Relaxed structures: LaBS3

Films of LaBS3 with (100) faces were cut to different thicknesses. Each has the bulk's composition, and bare surfaces. Indices refer to the conventional cell of the ordered crystal (P21/m). The in-plane lattice was held at the bulk's, and all atoms relaxed.

LaBS3 (P21/m), relaxed in PBEsol:
{"group": "P2_1/m", "cell": {"a": 5.295, "b": 6.102, "c": 6.831, "beta": 108.68}, "sites": [["B", "2e", 0.2065, 0.25, 0.7609], ["La", "2e", 0.1618, 0.25, 0.2942], ["S", "2e", 0.0852, 0.75, 0.1549], ["S", "4f", 0.3153, 0.5087, 0.6893]]}

LaBS3 (P21/m), relaxed in r2SCAN:
{"group": "P2_1/m", "cell": {"a": 5.377, "b": 6.185, "c": 7.006, "beta": 109.31}, "sites": [["B", "2e", 0.2136, 0.25, 0.761], ["La", "2e", 0.1522, 0.25, 0.2939], ["S", "2e", 0.0685, 0.75, 0.1519], ["S", "4f", 0.3187, 0.505, 0.6889]]}

The (100) surface of LaBS3 (P21/m), 5.0 Å film, relaxed in HSE06:
10
Lattice="7.0228 0.0001 0 -0.0001 6.1549 0 0 0 16.1619" pbc="T T F"
S 1.238 0.026 6.321
S 1.238 3.05 6.321
B 0.471 1.538 6.903
La 3.376 1.538 7.74
S 4.277 4.616 7.874
S 6.288 1.539 8.288
La 0.165 4.616 8.421
B 3.07 4.616 9.259
S 2.303 3.104 9.841
S 2.303 6.128 9.841

The (100) surface of LaBS3 (P21/m), 5.0 Å film, relaxed in PBEsol:
10
Lattice="6.8302 0.0001 0 -0.0001 6.1031 0 0 0 16.1619" pbc="T T F"
S 1.117 0.012 6.361
S 1.117 3.039 6.361
B 0.389 1.525 7.002
La 3.297 1.526 7.662
S 4.163 4.577 7.692
S 6.112 1.526 8.47
La 0.147 4.577 8.5
B 3.055 4.577 9.16
S 2.327 3.064 9.801
S 2.327 6.091 9.801

The (100) surface of LaBS3 (P21/m), 5.0 Å film, relaxed in r2SCAN:
10
Lattice="6.9938 0.0001 0 -0.0001 6.1788 0 0 0 16.1619" pbc="T T F"
S 1.12 0.03 6.363
S 1.12 3.059 6.363
B 0.392 1.544 7.003
La 3.372 1.544 7.656
S 4.278 4.634 7.714
S 6.243 1.544 8.447
La 0.154 4.634 8.506
B 3.135 4.634 9.159
S 2.407 3.12 9.799
S 2.407 6.148 9.799

The (100) surface of LaBS3 (P21/m), 10.0 Å film, relaxed in HSE06:
20
Lattice="7.0228 0.0001 0 -0.0001 6.1549 0 0 0 21.1792" pbc="T T F"
S 1.252 0.005 6.342
S 1.252 3.072 6.342
B 0.502 1.538 6.881
La 3.459 1.538 7.536
S 4.338 4.616 7.683
S 6.301 1.538 8.23
La 0.171 4.616 8.557
B 3.251 4.616 9.148
S 2.541 0.002 9.746
S 2.541 3.074 9.746
S 6.283 3.08 11.433
S 6.283 6.152 11.433
B 5.573 1.538 12.032
La 1.629 1.538 12.622
S 2.523 4.616 12.949
S 4.486 1.538 13.496
La 5.365 4.616 13.643
B 1.299 4.616 14.299
S 0.549 3.082 14.837
S 0.549 6.149 14.837

The (100) surface of LaBS3 (P21/m), 10.0 Å film, relaxed in PBEsol:
20
Lattice="6.8302 0.0001 0 -0.0001 6.1031 0 0 0 21.1792" pbc="T T F"
S 1.104 3.065 6.416
S 1.103 6.089 6.416
B 0.386 1.525 6.993
La 3.325 1.525 7.502
S 4.177 4.577 7.605
S 6.067 1.525 8.412
La 0.101 4.577 8.677
B 3.159 4.577 9.121
S 2.483 0.025 9.746
S 2.483 3.026 9.746
S 6.099 3.076 11.433
S 6.099 6.078 11.433
B 5.423 1.525 12.058
La 1.651 1.525 12.502
S 2.514 4.577 12.767
S 4.405 1.525 13.574
La 5.256 4.577 13.678
B 1.366 4.577 14.187
S 0.648 0.013 14.763
S 0.648 3.037 14.763

The (100) surface of LaBS3 (P21/m), 10.0 Å film, relaxed in r2SCAN:
20
Lattice="6.9938 0.0001 0 -0.0001 6.1788 0 0 0 21.1792" pbc="T T F"
S 1.157 0.005 6.363
S 1.157 3.083 6.363
B 0.425 1.544 6.924
La 3.412 1.544 7.493
S 4.295 4.634 7.622
S 6.223 1.544 8.304
La 0.121 4.634 8.612
B 3.236 4.634 9.113
S 2.547 0.003 9.733
S 2.547 3.086 9.733
S 6.24 3.092 11.446
S 6.24 6.175 11.446
B 5.551 1.544 12.066
La 1.672 1.544 12.568
S 2.564 4.634 12.875
S 4.492 1.544 13.557
La 5.375 4.634 13.687
B 1.368 4.634 14.255
S 0.636 3.095 14.816
S 0.636 6.172 14.816

The (100) surface of LaBS3 (P21/m), 15.1 Å film, relaxed in HSE06:
30
Lattice="7.0228 0.0001 0 -0.0001 6.1549 0 0 0 26.1964" pbc="T T F"
S 1.203 0.003 6.342
S 1.202 3.073 6.341
B 0.464 1.538 6.892
La 3.452 1.538 7.445
S 4.344 4.616 7.588
S 6.273 1.538 8.252
La 0.151 4.615 8.588
B 3.28 4.616 9.067
S 2.588 0.006 9.678
S 2.588 3.07 9.679
S 6.351 3.105 11.437
S 6.351 6.127 11.437
B 5.641 1.538 11.961
La 1.719 1.538 12.432
S 2.573 4.616 12.821
S 4.51 1.538 13.375
La 5.364 4.616 13.764
B 1.442 4.616 14.235
S 0.732 0.027 14.76
S 0.732 3.049 14.76
S 4.495 3.083 16.518
S 4.496 6.148 16.518
B 3.804 1.538 17.129
La 6.932 1.539 17.609
S 0.81 4.616 17.945
S 2.74 1.538 18.609
La 3.631 4.616 18.751
B 6.619 4.616 19.304
S 5.881 3.081 19.855
S 5.88 6.151 19.855

The (100) surface of LaBS3 (P21/m), 15.1 Å film, relaxed in PBEsol:
30
Lattice="6.8302 0.0001 0 -0.0001 6.1031 0 0 0 26.1964" pbc="T T F"
S 1.099 3.066 6.449
S 1.098 6.087 6.449
B 0.387 1.525 7.03
La 3.346 1.525 7.469
S 4.205 4.577 7.574
S 6.069 1.525 8.45
La 0.105 4.577 8.733
B 3.198 4.577 9.094
S 2.535 0.026 9.728
S 2.534 3.024 9.728
S 6.141 3.102 11.466
S 6.141 6.052 11.466
B 5.456 1.525 12.005
La 1.687 1.525 12.372
S 2.506 4.577 12.729
S 4.383 1.525 13.468
La 5.202 4.577 13.824
B 1.433 4.577 14.191
S 0.748 0.05 14.731
S 0.748 3 14.731
S 4.354 3.078 16.469
S 4.354 6.076 16.469
B 3.691 1.525 17.102
La 6.784 1.525 17.463
S 0.82 4.577 17.746
S 2.684 1.526 18.622
La 3.543 4.577 18.727
B 6.502 4.577 19.167
S 5.79 0.015 19.747
S 5.79 3.036 19.747

The (100) surface of LaBS3 (P21/m), 15.1 Å film, relaxed in r2SCAN:
30
Lattice="6.9938 0.0001 0 -0.0001 6.1788 0 0 0 26.1964" pbc="T T F"
S 1.146 0.004 6.358
S 1.147 3.084 6.358
B 0.421 1.544 6.925
La 3.428 1.544 7.422
S 4.319 4.633 7.55
S 6.222 1.544 8.308
La 0.123 4.633 8.631
B 3.276 4.633 9.049
S 2.601 0.005 9.679
S 2.601 3.083 9.679
S 6.3 3.117 11.441
S 6.3 6.15 11.441
B 5.599 1.544 11.974
La 1.722 1.544 12.4
S 2.57 4.634 12.791
S 4.484 1.544 13.405
La 5.332 4.634 13.796
B 1.455 4.634 14.223
S 0.754 0.027 14.756
S 0.754 3.061 14.756
S 4.452 3.095 16.518
S 4.453 6.173 16.518
B 3.778 1.545 17.147
La 6.931 1.545 17.566
S 0.832 4.634 17.888
S 2.735 1.544 18.646
La 3.626 4.634 18.774
B 6.633 4.634 19.271
S 5.907 3.094 19.838
S 5.908 6.174 19.838

The (100) surface of LaBS3 (P21/m), 20.1 Å film, relaxed in HSE06:
40
Lattice="7.0228 0.0001 0 -0.0001 6.1549 0 0 0 31.2137" pbc="T T F"
S 1.186 0.003 6.312
S 1.186 3.073 6.312
B 0.451 1.538 6.867
La 3.447 1.538 7.394
S 4.343 4.616 7.535
S 6.263 1.538 8.231
La 0.143 4.615 8.566
B 3.283 4.615 9.016
S 2.593 0.006 9.63
S 2.594 3.07 9.63
S 6.366 3.105 11.421
S 6.365 6.125 11.42
B 5.66 1.538 11.947
La 1.751 1.537 12.367
S 2.609 4.615 12.76
S 4.53 1.538 13.363
La 5.381 4.615 13.772
B 1.489 4.615 14.18
S 0.786 0.029 14.707
S 0.786 3.046 14.707
S 4.556 3.108 16.507
S 4.557 6.124 16.507
B 3.853 1.538 17.034
La 6.984 1.539 17.441
S 0.813 4.615 17.851
S 2.733 1.538 18.453
La 3.591 4.616 18.847
B 6.706 4.616 19.267
S 6.001 0.029 19.793
S 6 3.048 19.793
S 2.748 3.084 21.583
S 2.749 6.148 21.584
B 2.06 1.538 22.198
La 5.199 1.539 22.648
S 6.102 4.615 22.983
S 0.999 1.538 23.679
La 1.896 4.616 23.82
B 4.892 4.616 24.346
S 4.156 3.081 24.902
S 4.156 6.151 24.902

The (100) surface of LaBS3 (P21/m), 20.1 Å film, relaxed in PBEsol:
40
Lattice="6.8302 0.0001 0 -0.0001 6.1031 0 0 0 31.2137" pbc="T T F"
S 1.066 3.065 6.457
S 1.066 6.087 6.457
B 0.357 1.524 7.042
La 3.326 1.524 7.449
S 4.193 4.576 7.551
S 6.041 1.524 8.464
La 0.082 4.576 8.747
B 3.188 4.576 9.072
S 2.529 0.025 9.711
S 2.529 3.024 9.711
S 6.154 3.102 11.488
S 6.154 6.051 11.488
B 5.473 1.525 12.03
La 1.718 1.525 12.346
S 2.542 4.576 12.706
S 4.399 1.525 13.494
La 5.216 4.577 13.868
B 1.476 4.576 14.171
S 0.798 0.051 14.714
S 0.798 2.999 14.714
S 4.398 3.103 16.499
S 4.398 6.051 16.499
B 3.72 1.525 17.043
La 6.81 1.525 17.346
S 0.797 4.577 17.72
S 2.654 1.525 18.508
La 3.478 4.577 18.868
B 6.553 4.577 19.184
S 5.873 0.051 19.725
S 5.873 2.999 19.725
S 2.667 3.078 21.503
S 2.667 6.077 21.503
B 2.008 1.526 22.141
La 5.114 1.526 22.466
S 5.985 4.577 22.749
S 1.003 1.526 23.663
La 1.87 4.577 23.765
B 4.839 4.577 24.172
S 4.13 0.015 24.757
S 4.13 3.036 24.757

The (100) surface of LaBS3 (P21/m), 20.1 Å film, relaxed in r2SCAN:
40
Lattice="6.9938 0.0001 0 -0.0001 6.1788 0 0 0 31.2137" pbc="T T F"
S 1.13 0.003 6.331
S 1.131 3.083 6.331
B 0.408 1.544 6.902
La 3.423 1.543 7.373
S 4.32 4.633 7.498
S 6.211 1.544 8.288
La 0.116 4.632 8.61
B 3.28 4.633 8.999
S 2.608 0.004 9.632
S 2.609 3.082 9.632
S 6.32 3.118 11.426
S 6.319 6.149 11.426
B 5.623 1.544 11.96
La 1.757 1.543 12.341
S 2.609 4.633 12.736
S 4.508 1.544 13.393
La 5.353 4.633 13.803
B 1.503 4.633 14.172
S 0.81 0.029 14.709
S 0.81 3.058 14.709
S 4.51 3.119 16.505
S 4.511 6.148 16.505
B 3.817 1.544 17.042
La 6.961 1.544 17.411
S 0.813 4.633 17.821
S 2.712 1.544 18.478
La 3.563 4.634 18.872
B 6.692 4.634 19.254
S 5.995 0.029 19.788
S 5.994 3.06 19.788
S 2.711 3.095 21.581
S 2.713 6.173 21.582
B 2.04 1.545 22.215
La 5.204 1.545 22.604
S 6.103 4.633 22.926
S 1.001 1.544 23.715
La 1.897 4.634 23.841
B 4.913 4.634 24.312
S 4.189 3.094 24.882
S 4.191 6.174 24.883
